Relaxed structures: CsLiI2

Films of CsLiI2 were cut with (001) or (100) faces. Each has the bulk's composition, and bare surfaces. Indices refer to the conventional cell of the ordered crystal (P4/nmm). The in-plane lattice was held at the bulk's, and all atoms relaxed.

CsLiI2 (P4/nmm), relaxed in PBEsol (GPAW):
{"group": "P4/nmm", "origin": 2, "cell": {"a": 5.524, "c": 10.488}, "sites": [["Cs", "2c", 0.25, 0.25, 0.7043], ["I", "2a", 0.25, 0.75, 0], ["I", "2c", 0.25, 0.25, 0.3435], ["Li", "2c", 0.25, 0.25, 0.0864]]}

CsLiI2 (P4/nmm), relaxed in PBEsol+SOC (our DFT code):
{"group": "P4/nmm", "origin": 2, "cell": {"a": 5.516, "c": 10.465}, "sites": [["Cs", "2c", 0.25, 0.25, 0.7047], ["I", "2a", 0.25, 0.75, 0], ["I", "2c", 0.25, 0.25, 0.3432], ["Li", "2c", 0.25, 0.25, 0.0866]]}

CsLiI2 (P4/nmm), relaxed in rev-vdW-DF2 (CP2K):
{"group": "P4/nmm", "origin": 2, "cell": {"a": 5.591, "c": 10.617}, "sites": [["Cs", "2c", 0.25, 0.25, 0.7054], ["I", "2a", 0.25, 0.75, 0], ["I", "2c", 0.25, 0.25, 0.3442], ["Li", "2c", 0.25, 0.25, 0.0888]]}

The (001) surface of CsLiI2 (P4/nmm), 10.5 Å film, relaxed in HSE06 (our DFT code):
8
Lattice="5.6208 0 0 0 5.6208 0 0 0 20.1781" pbc="T T F"
I 2.81 0 6.432
Cs 0 2.81 6.942
Li 2.81 0 9.125
I 0 0 10.089
I 2.81 2.81 10.089
Li 0 2.81 11.053
Cs 2.81 0 13.236
I 0 2.81 13.746

The (001) surface of CsLiI2 (P4/nmm), 10.5 Å film, relaxed in PBEsol (GPAW):
8
Lattice="5.5239 0 0 0 5.5239 0 0 0 20.1781" pbc="T T F"
I 2.762 0 6.468
Cs 0 2.762 7.027
Li 2.762 0 9.147
I 0 0 10.089
I 2.762 2.762 10.089
Li 0 2.762 11.031
Cs 2.762 0 13.152
I 0 2.762 13.71

The (001) surface of CsLiI2 (P4/nmm), 10.5 Å film, relaxed in r2SCAN (our DFT code):
8
Lattice="5.622 0 0 0 5.622 0 0 0 20.1781" pbc="T T F"
I 2.811 0 6.433
Cs 0 2.811 6.977
Li 2.811 0 9.128
I 0 0 10.089
I 2.811 2.811 10.089
Li 0 2.811 11.05
Cs 2.811 0 13.201
I 0 2.811 13.745

The (001) surface of CsLiI2 (P4/nmm), 10.5 Å film, relaxed in PBEsol+SOC (our DFT code):
8
Lattice="5.5158 0 0 0 5.5158 0 0 0 20.1781" pbc="T T F"
I 2.758 0 6.48
Cs 0 2.758 7.038
Li 2.758 0 9.147
I 0 0 10.089
I 2.758 2.758 10.089
Li 0 2.758 11.031
Cs 2.758 0 13.14
I 0 2.758 13.698

The (001) surface of CsLiI2 (P4/nmm), 10.5 Å film, relaxed in rev-vdW-DF2 (CP2K):
8
Lattice="5.5913 0 0 0 5.5913 0 0 0 20.1781" pbc="T T F"
I 2.796 0 6.414
Cs 0 2.796 6.982
Li 2.796 0 9.106
I 0 0 10.089
I 2.796 2.796 10.089
Li 0 2.796 11.073
Cs 2.796 0 13.196
I 0 2.796 13.764

The (100) surface of CsLiI2 (P4/nmm), 11.0 Å film, relaxed in HSE06 (our DFT code):
16
Lattice="5.6208 0 0 0 10.7386 0 0 0 21.2722" pbc="T T F"
I 2.81 10.375 6.106
Li 0 0.902 6.601
I 0 3.56 6.561
Cs 0 7.363 6.679
Li 2.81 9.732 8.841
Cs 2.81 3.136 9.166
I 0 10.599 9.176
I 2.81 7.052 9.29
I 0 3.686 11.982
I 2.81 0.139 12.096
Cs 0 7.603 12.106
Li 0 1.007 12.431
Cs 2.81 3.375 14.593
I 2.81 7.179 14.711
Li 2.81 9.837 14.671
I 0 0.364 15.166

The (100) surface of CsLiI2 (P4/nmm), 11.0 Å film, relaxed in PBEsol (GPAW):
16
Lattice="5.5239 0 0 0 10.4886 0 0 0 21.2722" pbc="T T F"
I 2.762 10.134 6.257
Li 0 0.864 6.618
I 0 3.524 6.613
Cs 0 7.222 6.869
Cs 2.762 3.029 9.143
Li 2.762 9.539 9.06
I 0 10.406 9.258
I 2.762 6.845 9.418
I 0 3.643 11.855
I 2.762 0.083 12.014
Cs 0 7.46 12.13
Li 0 0.95 12.213
Cs 2.762 3.267 14.403
I 2.762 6.965 14.659
Li 2.762 9.625 14.655
I 0 0.355 15.015

The (100) surface of CsLiI2 (P4/nmm), 11.0 Å film, relaxed in r2SCAN (our DFT code):
16
Lattice="5.622 0 0 0 10.6531 0 0 0 21.2722" pbc="T T F"
I 2.811 10.304 6.12
Li 0 0.899 6.58
I 0 3.56 6.574
Cs 0 7.332 6.697
Li 2.811 9.658 8.898
Cs 2.811 3.074 9.176
I 0 10.536 9.193
I 2.811 6.967 9.321
I 0 3.686 11.952
I 2.811 0.117 12.079
Cs 0 7.579 12.096
Li 0 0.995 12.374
Cs 2.811 3.321 14.575
I 2.811 7.093 14.698
Li 2.811 9.754 14.692
I 0 0.349 15.152

The (100) surface of CsLiI2 (P4/nmm), 11.0 Å film, relaxed in PBEsol+SOC (our DFT code):
16
Lattice="5.5158 0 0 0 10.4641 0 0 0 21.2722" pbc="T T F"
I 2.758 10.147 6.261
Li 0 0.896 6.641
I 0 3.541 6.64
Cs 0 7.236 6.849
Li 2.758 9.525 9.044
Cs 2.758 3.032 9.165
I 0 10.389 9.256
I 2.758 6.844 9.392
I 0 3.62 11.88
I 2.758 0.076 12.016
Cs 0 7.433 12.107
Li 0 0.939 12.228
Cs 2.758 3.228 14.423
I 2.758 6.923 14.632
Li 2.758 9.568 14.631
I 0 0.317 15.011

The (100) surface of CsLiI2 (P4/nmm), 11.0 Å film, relaxed in rev-vdW-DF2 (CP2K):
16
Lattice="5.5913 0 0 0 10.6172 0 0 0 21.2722" pbc="T T F"
I 2.796 10.234 6.086
Li 0 0.884 6.565
I 0 3.545 6.592
Cs 0 7.297 6.696
Li 2.796 9.612 8.85
Cs 2.796 3.053 9.191
I 0 10.499 9.189
I 2.796 6.926 9.332
I 0 3.691 11.94
I 2.796 0.118 12.083
Cs 0 7.564 12.081
Li 0 1.005 12.422
Cs 2.796 3.321 14.577
I 2.796 7.072 14.68
Li 2.796 9.734 14.708
I 0 0.383 15.186
